NaCdFe2F9 (C2/c)

The starting structure is that of NaPbFe2F9 (C2/c), with Pb replaced by Cd.

Method
VASP relaxed the atoms and the lattice in PBE+U, with PBE PAW potentials (F, Na_pv, Fe_pv, Cd), a 520 eV cutoff, Gaussian smearing of 0.05 eV, U = 5.3 eV on Fe d and 4×4×3 k-points along the computed cell's own vectors. r2SCAN was run once at that geometry, with no U, from the same starting spins. The spins are collinear and spin–orbit coupling is left out, so no moment has an orbital part. An atom's moment is the part within a sphere round it, so the atoms' moments needn't add up to the cell's. In a test, such moments on V to Ni lay typically 0.2 to 0.4 μB from measured ordered moments. In a test, a search of spin orders like the one below ended with antiparallel spins for three in four known antiferromagnets, and with parallel ones for seven in eight ferromagnets.

Computing times, on virtual CPUs of a shared server
Method | k-points | Work | Runs | Total CPU time
PBE+U (VASP) | 4×4×3 | 1 cell of 26 atoms, relaxed | 6 | 5.6 h
r2SCAN (VASP) | 4×4×3 | 1 cell of 26 atoms, fixed geometry | 1 | 2.7 h
A total includes any relaxation, mostly from another method's geometry, and further runs for band edges, spin states, other properties or references, whose cells and meshes can differ.

The PBE+U formation energy is against the pure elements, each relaxed by the same method but with no U on Fe. It includes the fitted corrections of Wang et al. (2021) that the Materials Project uses: −0.462 eV for each F and −2.256 eV for each Fe. In a test on known compounds, such values lay typically 0.05 eV per atom from measured enthalpies, and over 0.18 in one case of ten. It doesn't show whether the crystal is stable against other compounds.

Structure
The crystal is monoclinic (C2/c). Its 26-atom cell in fractional coordinates:
a, b, c = 7.072, 7.072, 7.605 Å; α, β, γ = 94.79°, 94.79°, 115.92°
F 0.8762 0.1901 0.4501
F 0.1238 0.8099 0.5499
F 0.8099 0.1238 0.0499
F 0.1901 0.8762 0.9501
F 0.0351 0.9649 0.25
F 0.9649 0.0351 0.75
F 0.8605 0.515 0.2711
F 0.1395 0.485 0.7289
F 0.485 0.1395 0.2289
F 0.515 0.8605 0.7711
F 0.2592 0.5438 0.3993
F 0.7408 0.4562 0.6007
F 0.4562 0.7408 0.1007
F 0.5438 0.2592 0.8993
F 0.7829 0.7059 0.9521
F 0.2171 0.2941 0.0479
F 0.2941 0.2171 0.5479
F 0.7059 0.7829 0.4521
Na 0 0.5 0
Na 0.5 0 0.5
Fe 0 0 0.5
Fe 0 0 0
Fe 0 0.5 0.5
Fe 0.5 0 0
Cd 0.5156 0.4844 0.25
Cd 0.4844 0.5156 0.75

Spin moments in μB, in the same order of atoms:
PBE+U: 0.01 0.01 −0.01 −0.01 0.00 0.00 −0.08 −0.08 0.08 0.08 −0.08 −0.08 0.08 0.08 −0.08 −0.08 0.08 0.08 0.00 0.00 4.41 −4.41 −4.42 4.42 0.00 0.00
r2SCAN: 0.01 0.01 −0.01 −0.01 0.00 0.00 −0.10 −0.10 0.10 0.10 −0.10 −0.10 0.10 0.10 −0.10 −0.10 0.10 0.10 0.00 0.00 4.26 −4.26 −4.27 4.27 0.00 0.00

Results
Net spin moment of the 26-atom cell: PBE+U gives 0.00 μB, r2SCAN gives 0.00 μB
Formation energy: PBE+U gives −2.666 eV/atom
Volume: PBE+U gives 12.99 Å³ per atom

In PBE+U the state given has antiparallel spins that cancel, and a gap at the computed k-points. Its spins started with sizes of 5 μB on Fe. The crystal was first relaxed from a start with parallel spins, and two other patterns of signs were then tried at that geometry. The lower lay 46 meV per atom of Fe below the first state, so it was relaxed in its turn and is the one given. The first had parallel spins, with a net moment of 20.00 μB for this cell. An order that wasn't tried may lie lower. The relaxation kept the symmetry of the atoms and their starting spins. Any distortions of under 0.02 Å were then averaged out.